Computed properties of YScSb2 (R-3m)

The starting structure is a calculated one from the Alexandria database (agm003192986).

We optimised the atoms and lattice with plane-wave r2SCAN in VASP, keeping the symmetry. For comparison we relaxed it with PBEsol (Quantum ESPRESSO).

Computing times, on virtual CPUs of a shared Intel Xeon server
Method | k-points | One run
r2SCAN (VASP) | 9×9×9 | not given
PBEsol (Quantum ESPRESSO) | 9×9×9 | 2 min on 2 CPUs
rSCAN (VASP) | 9×9×9 | not given
SCAN+rVV10 (VASP) | 9×9×9 | not given
HSE06 (VASP) | 8×8×8 | not given
One run is the wall time to compute the 4-atom cell from scratch, at fixed geometry with those k-points, plus any analysis of its bands, orbitals and charges, which differs between methods. HSE06 (VASP) takes its exact exchange from every second k-point along each axis.

The thermal expansion is from quasi-harmonic theory to first order, for the perfect crystal. Against 74 measured crystals, r2SCAN's mean coefficient was typically 10% off, and one time in ten 30% or more. PBEsol's was no worse, at 9% and 21%. The phonons were computed in supercells, with k-meshes of their own and a smearing of 0.3 eV. The learned potential's expansion is only a rough guide: typically 10% off PBEsol's, and at times a third or more. A metal's electrons add a small part, which the learned potential leaves out. Against 8 measured crystals, r2SCAN and PBEsol were typically about a fifth too low across the c axis, and a tenth off along it. The c axis is each cell's own axis of highest symmetry.

Property | Method and value
Formation energy (eV/atom) | r2SCAN gives −1.259, PBEsol gives −1.094
Volume per atom (Å³) | r2SCAN gives 27.70, PBEsol gives 26.45
Mean linear thermal expansion coefficient at 300 K (10⁻⁶/K) | r2SCAN gives 10.32, PBEsol gives 10.46
Thermal expansion coefficient across the c axis at 300 K (10⁻⁶/K) | r2SCAN gives 10.5

It has no band gap in r2SCAN, and the states at the Fermi level are mainly Sc d, Sb p and Y d. It has none in HSE06 either. The machine-learned potential PET-OMAD-S disagrees on the thermal expansion coefficient across the c axis at 300 K, giving 14.6 × 10⁻⁶/K.

At 0 K, r2SCAN finds no imaginary vibration at the zone centre.

data_YScSb2
_symmetry_space_group_name_H-M 'R-3m'
_symmetry_Int_Tables_number 166
_cell_length_a 4.281
_cell_length_b 4.281
_cell_length_c 20.944
_cell_angle_alpha 90
_cell_angle_beta 90
_cell_angle_gamma 120
loop_
_atom_site_label
_atom_site_fract_x
_atom_site_fract_y
_atom_site_fract_z
Sc1 0 0 0.5
Y1 0 0 0
Sb1 0 0 0.2451